Relaxed structures: LaY

Hydrostatic pressure was applied to LaY. The atoms and the lattice relaxed at each pressure.

LaY (P-6m2), relaxed in LDA (Quantum ESPRESSO):
{"group": "P-6m2", "cell": {"a": 3.56, "c": 5.726}, "sites": [["La", "1e", "2/3", "1/3", 0], ["Y", "1b", 0, 0, 0.5]]}

LaY (P-6m2), at 2 GPa, relaxed in LDA (Quantum ESPRESSO):
{"group": "P-6m2", "cell": {"a": 3.498, "c": 5.649}, "sites": [["La", "1e", "2/3", "1/3", 0], ["Y", "1b", 0, 0, 0.5]]}

LaY (P-6m2), at 4 GPa, relaxed in LDA (Quantum ESPRESSO):
{"group": "P-6m2", "cell": {"a": 3.443, "c": 5.584}, "sites": [["La", "1e", "2/3", "1/3", 0], ["Y", "1b", 0, 0, 0.5]]}

LaY (P-6m2), at 8 GPa, relaxed in LDA (Quantum ESPRESSO):
{"group": "P-6m2", "cell": {"a": 3.352, "c": 5.471}, "sites": [["La", "1e", "2/3", "1/3", 0], ["Y", "1b", 0, 0, 0.5]]}
